Tetragonal AgIn4 from first principles

The starting structure is a calculated one from the Alexandria database (agm005418411).

The geometry is from PBEsol (our DFT code, 420 eV cutoff) under symmetry constraints. Single-point runs followed with the hybrid HISS (our DFT code). Values from the machine-learned potential PET-OMAD-S follow a separate relaxation.

Computing times, on virtual CPUs of a shared AMD EPYC server
Method | k-points | One run
PBEsol (our DFT code) | 10×10×10 | 56 s on 1 CPU
OFR2 (VASP) | 10×10×10 | not given
r2SCAN (GPAW) | 10×10×10 | not given
HSE06 (our DFT code) | 10×10×10 | 51 s on 12 CPUs
HISS (our DFT code) | 10×10×10 | 2.9 min on 12 CPUs
PET-OMAD-S | n/a | under 1 s on 1 CPU
One run is the wall time to compute the 5-atom cell from scratch, at fixed geometry with those k-points, plus any analysis of its bands, orbitals and charges, which differs between methods.

PBEsol: This metal's shear constants change too much with the k-mesh or smearing to give. HISS tends to make a metal's bands too wide and its moments too large, so a GGA is often nearer to measurement. HISS is a doubly range-separated hybrid on PBE, with exact exchange only at middle range. The density of states is a broadened average over interpolated bands, and can be 20% or more from the value at the Fermi level itself.

{"space_group": "I4/m (No. 87)", "abc_angstrom": [6.899, 6.899, 4.886], "angles": [90, 90, 90], "sites": [["Ag", "2a", 0, 0, 0], ["In", "8h", 0.1992, 0.3841, 0]]}

At 0 K, PET-OMAD-S finds a vibration that is very soft or unstable. In PBEsol it is unstable against its elements.

Property | PBEsol | PET-OMAD-S | HISS
Formation energy (eV/atom) | 0.037 | 0.045 | n/a
Volume per atom (Å³) | 23.26 | 23.26 | n/a
Bulk modulus (GPa) | 44 | 50 | n/a
Density of states at E_F (states/eV per atom) | 0.45 | n/a | 0.38
Highest phonon at Γ (cm⁻¹) | 120 | 120 | n/a

It has no band gap in PBEsol, and the states at the Fermi level are mainly In p and In s. It has none in HSE06 or HISS either.